Cs2Pb2I5Br (I4/mmm)

Cs2Pb2I5Br was modelled from CsSnBr3 (Pm-3m) by replacing Sn by Pb, then replacing 83.3% of the Br by I in an ordered pattern.

Structure relaxed by r2SCAN in our DFT code. Also run on that structure: the hybrid HSE06 (VASP). Relaxed separately: PBE (our DFT code) and the machine-learned potential PET-OMAD-S+D3(BJ).

Computing times, on virtual CPUs of a shared Intel Xeon (Granite Rapids) server
Method | k-points | One run
r2SCAN (our DFT code) | 4×4×4 | 91 s on 2 CPUs
r2SCAN (VASP) | 4×4×4 | not given
PBE (our DFT code) | 4×4×4 | 1.8 min on 1 CPU
SCAN (VASP) | 4×4×4 | not given
HSE06 (VASP) | 2×2×2 | not given
PET-OMAD-S+D3(BJ) | n/a | under 1 s on 1 CPU
One run is the wall time to compute the 10-atom cell from scratch, at fixed geometry with those k-points, plus any analysis of its bands, orbitals and charges, which differs between methods.

A machine-learned potential finds that this structure, once disturbed, distorts and gains at least 20 meV per atom. Spin-orbit coupling is left out of the properties listed below, though the crystal holds I and Pb. The formation energy's elemental references include the Br2 molecule and the I2 molecule.

The crystal is tetragonal (I4/mmm). Its primitive cell in POSCAR format:
Cs2Pb2I5Br
1.0
-4.335 6.3442 -4.335
-0.151 0 8.821
4.486 6.3442 -4.486
I Br Pb Cs
5 1 2 2
Direct
0 0.5 0.5
0.5 0 0
0.5 0 0.5
0 0.5 0
0.5 0.5 0
0 0 0.5
0.7577 0.2423 0.7423
0.2423 0.7577 0.2577
0 0 0
0.5 0.5 0.5

Pb has 1 Br at 2.97 and 5 I at 3.16 to 3.17 Å.

Property | r2SCAN | HSE06 | PBE | PET-OMAD-S+D3(BJ)
Band gap (eV) | 1.73 | 1.95 | 1.50 | n/a
Formation energy (eV/atom) | −1.360 | n/a | −1.179 | −1.290
Volume per atom (Å³) | 49.35 | n/a | 50.76 | 44.99
Bulk modulus (GPa) | n/a | n/a | 15 | 19
Harmonic-mean electron mass (m_e) | 0.184 | n/a | 0.182 | n/a
Harmonic-mean hole mass (m_e) | 0.16 | n/a | 0.16 | n/a

In r2SCAN the gap is direct in this ordered cell; the valence edge is mainly I p and Pb s; the conduction edge is mainly Pb p.

At 0 K, PBE finds it unstable, with imaginary vibration at the zone centre (down to 25i cm⁻¹).